Relaxed structures: ErSb

Biaxial strain was applied to ErSb in the (111) plane. Positive strain is tensile. The atoms and the rest of the lattice relaxed, so that the only stress is the imposed one.

ErSb (Fm-3m), spin-polarized, relaxed in PBE (VASP):
{"group": "Fm-3m", "cell": {"a": 6.244}, "sites": [["Er", "4a", 0, 0, 0], ["Sb", "4b", 0, 0, 0.5]]}

ErSb (Fm-3m), -2% biaxial strain in the (111) plane, spin-polarized, relaxed in PBE (VASP):
{"group": "R-3m", "cell": {"a": 4.327, "c": 11.126}, "sites": [["Er", "3a", 0, 0, 0], ["Sb", "3b", 0, 0, 0.5]]}

ErSb (Fm-3m), -1% biaxial strain in the (111) plane, spin-polarized, relaxed in PBE (VASP):
{"group": "R-3m", "cell": {"a": 4.371, "c": 10.958}, "sites": [["Er", "3a", 0, 0, 0], ["Sb", "3b", 0, 0, 0.5]]}

ErSb (Fm-3m), +1% biaxial strain in the (111) plane, spin-polarized, relaxed in PBE (VASP):
{"group": "R-3m", "cell": {"a": 4.46, "c": 10.662}, "sites": [["Er", "3a", 0, 0, 0], ["Sb", "3b", 0, 0, 0.5]]}

ErSb (Fm-3m), +2% biaxial strain in the (111) plane, spin-polarized, relaxed in PBE (VASP):
{"group": "R-3m", "cell": {"a": 4.504, "c": 10.517}, "sites": [["Er", "3a", 0, 0, 0], ["Sb", "3b", 0, 0, 0.5]]}

ErSb (Fm-3m), +2% biaxial strain in the (111) plane, other dimensions held, spin-polarized, relaxed in PBE (VASP):
{"group": "R-3m", "cell": {"a": 4.504, "c": 10.816}, "sites": [["Er", "3a", 0, 0, 0], ["Sb", "3b", 0, 0, 0.5]]}
